Relaxed structures: Mo3ReS8

One point defect at a time was put into Mo3ReS8: S vacancy (site 1 of 4); Mo vacancy (site 2 of 3); Mo interstitial. The perfect cell has 24 atoms. Its lattice was held, and the atoms relaxed.

A neutral S vacancy (site 1 of 4) in Mo3ReS8 (Pmm2), 24-atom cell, relaxed in PBE+D3(BJ):
23
Lattice="0 -6.2675 0 5.4516 3.1338 0 0 0 12.0633" pbc="T T T"
Mo 0.927 -4.724 0.002
Mo 3.638 -3.134 0.008
Mo 0.927 -1.543 0.002
Mo 3.619 0 -0.001
S 1.832 -3.134 1.57
S 4.546 -1.576 1.569
S 4.546 1.576 1.569
S 3.63 -3.134 4.4
S 3.623 0 4.406
S 0.903 -4.703 4.504
S 0.903 -1.565 4.504
Re 1.902 -3.134 6.022
Mo 4.45 -1.571 6.022
Re 1.896 0 6.03
Mo 4.45 1.571 6.022
S 0.9 -4.697 7.546
S 0.9 -1.57 7.546
S 3.63 -3.134 7.644
S 3.63 0 7.643
S 1.792 -3.134 10.513
S 4.567 -1.543 10.512
S 1.827 0 10.515
S 4.567 1.543 10.512

A neutral Mo vacancy (site 2 of 3) in Mo3ReS8 (Pmm2), 24-atom cell, relaxed in PBE+D3(BJ):
{"group": "Amm2", "cell": {"a": 12.063, "b": 6.268, "c": 10.903}, "sites": [["Mo", "2a", 0, 0, 0.3337], ["Mo", "2a", 0, 0, 0.8338], ["Mo", "2b", 0.5, 0, 0.1669], ["Mo", "4d", 0, 0.2499, 0.0837], ["Re", "4e", 0.5, 0.2492, 0.9175], ["S", "4c", 0.13, 0, 0.6672], ["S", "4c", 0.1303, 0, 0.1671], ["S", "4c", 0.3719, 0, 0.3345], ["S", "4c", 0.3767, 0, 0.8323], ["S", "8f", 0.1302, 0.2499, 0.9173], ["S", "8f", 0.3747, 0.244, 0.5835]]}

A neutral Mo interstitial in Mo3ReS8 (Pmm2), 24-atom cell, relaxed in PBE+D3(BJ) (doubtful: the result may have an error that comes from the set-up or the analysis):
25
Lattice="0 -6.2675 0 5.4516 3.1338 0 0 0 12.0633" pbc="T T T"
Mo 1.332 -5.499 0.137
Mo 1.353 -2.365 0.135
Mo 4.084 -0.811 0.139
Mo 4.084 2.348 0.139
S 2.257 -3.928 1.696
S 4.985 -2.365 1.727
S 2.257 -0.802 1.696
S 4.995 0.768 1.699
S 3.188 0.768 4.403
S 0.48 -3.93 4.597
S 3.15 -2.365 4.56
S 0.48 -0.801 4.597
Re 1.37 -2.365 6.127
Mo 4.019 -0.696 6.068
Re 1.528 0.768 6.067
Mo 4.019 2.233 6.068
S 0.398 -4.045 7.729
S 3.268 -2.365 7.696
S 0.398 -0.686 7.729
S 3.179 0.768 7.75
Mo 1.362 -2.365 9.005
S 2.273 -3.954 10.613
S 4.982 -2.365 10.627
S 2.273 -0.777 10.613
S 4.968 0.768 10.609
